Relaxed structures: Zr2PtGe2

Films of Zr2PtGe2 with (100) faces were cut to different thicknesses. Each has the bulk's composition, and bare surfaces. Indices refer to the conventional cell of the ordered crystal (P4/mbm). The in-plane lattice was held at the bulk's, and all atoms relaxed.

Zr2PtGe2 (P4/mbm), relaxed in r2SCAN:
{"group": "P4/mbm", "cell": {"a": 6.567, "c": 4.125}, "sites": [["Ge", "4h", 0.1333, 0.3667, 0.5], ["Pt", "2b", 0, 0, 0.5], ["Zr", "4g", 0.1718, 0.6718, 0]]}

Zr2PtGe2 (P4/mbm), relaxed in PBEsol:
{"group": "P4/mbm", "cell": {"a": 6.532, "c": 4.081}, "sites": [["Ge", "4h", 0.1337, 0.3663, 0.5], ["Pt", "2b", 0, 0, 0.5], ["Zr", "4g", 0.1715, 0.6715, 0]]}

The (100) surface of Zr2PtGe2 (P4/mbm), 6.5 Å film, relaxed in r2SCAN:
10
Lattice="6.5668 0 0 0 4.1245 0 0 0 18.5017" pbc="T T F"
Ge 0.947 2.062 6.486
Zr 5.008 0 6.745
Pt 3.391 2.062 7.702
Zr 1.252 0 8.54
Ge 5.819 2.062 8.454
Zr 4.535 0 9.961
Ge 2.536 2.062 10.048
Pt 0.108 2.062 10.8
Zr 1.724 0 11.757
Ge 4.231 2.062 12.016

The (100) surface of Zr2PtGe2 (P4/mbm), 6.5 Å film, relaxed in PBEsol:
10
Lattice="6.5322 0 0 0 4.0816 0 0 0 18.5017" pbc="T T F"
Ge 0.951 2.041 6.502
Zr 5.001 0 6.755
Pt 3.362 2.041 7.702
Ge 5.785 2.041 8.458
Zr 1.232 0 8.564
Zr 4.498 0 9.938
Ge 2.519 2.041 10.044
Pt 0.096 2.041 10.8
Zr 1.735 0 11.746
Ge 4.217 2.041 12

The (100) surface of Zr2PtGe2 (P4/mbm), 9.8 Å film, relaxed in r2SCAN:
15
Lattice="6.5668 0 0 0 4.1245 0 0 0 21.7669" pbc="T T F"
Ge 0.902 2.062 6.488
Zr 4.996 0 6.721
Pt 3.345 2.062 7.682
Ge 5.798 2.062 8.46
Zr 1.169 0 8.564
Zr 4.452 0 9.798
Ge 2.393 2.062 10.009
Pt 0 2.062 10.883
Ge 4.173 2.062 11.758
Zr 2.115 0 11.969
Zr 5.398 0 13.203
Ge 0.769 2.062 13.307
Pt 3.222 2.062 14.085
Zr 1.571 0 15.046
Ge 5.665 2.062 15.279

The (100) surface of Zr2PtGe2 (P4/mbm), 9.8 Å film, relaxed in PBEsol:
15
Lattice="6.5322 0 0 0 4.0816 0 0 0 21.7669" pbc="T T F"
Ge 0.905 2.041 6.513
Zr 4.988 0 6.742
Pt 3.312 2.041 7.693
Ge 5.759 2.041 8.472
Zr 1.146 0 8.602
Zr 4.419 0 9.799
Ge 2.376 2.041 10.014
Pt 0 2.041 10.883
Ge 4.156 2.041 11.752
Zr 2.114 0 11.968
Zr 5.387 0 13.165
Ge 0.773 2.041 13.295
Pt 3.221 2.041 14.074
Zr 1.544 0 15.025
Ge 5.628 2.041 15.254

The (100) surface of Zr2PtGe2 (P4/mbm), 13.1 Å film, relaxed in r2SCAN:
20
Lattice="6.5668 0 0 0 4.1245 0 0 0 25.032" pbc="T T F"
Ge 0.947 2.062 6.478
Zr 4.975 0 6.701
Pt 3.366 2.062 7.662
Ge 5.814 2.062 8.425
Zr 1.169 0 8.578
Zr 4.482 0 9.792
Ge 2.425 2.062 10.007
Pt 0.015 2.062 10.826
Ge 4.184 2.062 11.766
Zr 2.173 0 11.995
Zr 5.456 0 13.037
Ge 0.9 2.062 13.266
Pt 3.299 2.062 14.206
Ge 5.709 2.062 15.025
Zr 1.199 0 15.24
Zr 4.453 0 16.454
Ge 2.531 2.062 16.607
Pt 0.082 2.062 17.37
Zr 1.692 0 18.331
Ge 4.231 2.062 18.554

The (100) surface of Zr2PtGe2 (P4/mbm), 13.1 Å film, relaxed in PBEsol:
20
Lattice="6.5322 0 0 0 4.0816 0 0 0 25.032" pbc="T T F"
Ge 0.945 2.041 6.51
Zr 4.974 0 6.734
Pt 3.336 2.041 7.689
Ge 5.779 2.041 8.453
Zr 1.154 0 8.614
Zr 4.452 0 9.802
Ge 2.405 2.041 10.021
Pt 0.015 2.041 10.847
Ge 4.164 2.041 11.77
Zr 2.169 0 11.997
Zr 5.435 0 13.035
Ge 0.898 2.041 13.262
Pt 3.282 2.041 14.185
Ge 5.671 2.041 15.011
Zr 1.186 0 15.23
Zr 4.42 0 16.418
Ge 2.513 2.041 16.579
Pt 0.07 2.041 17.343
Zr 1.708 0 18.298
Ge 4.211 2.041 18.522
